Relaxed structures: TaRuO4

In TaRuO4, every O atom was replaced by S or Se. Each began in the structure of TaRuO4, and the atoms and the lattice relaxed within its symmetry.

TaRuS4 (P21/c), unstable to distortion according to a learned potential, relaxed in PBEsol (SIESTA):
{"group": "P2_1/c", "cell": {"a": 5.894, "b": 5.746, "c": 5.79, "beta": 90.68}, "sites": [["Ru", "2d", 0.5, 0, 0.5], ["S", "4e", 0.1465, 0.6301, 0.8699], ["S", "4e", 0.3789, 0.1275, 0.8693], ["Ta", "2a", 0, 0, 0]]}

TaRuSe4 (P21/c), unstable to distortion according to a learned potential, relaxed in PBEsol (SIESTA):
{"group": "P2_1/c", "cell": {"a": 6.206, "b": 6.103, "c": 6.14, "beta": 90.6}, "sites": [["Ru", "2d", 0.5, 0, 0.5], ["Se", "4e", 0.145, 0.6317, 0.8687], ["Se", "4e", 0.3736, 0.133, 0.8643], ["Ta", "2a", 0, 0, 0]]}
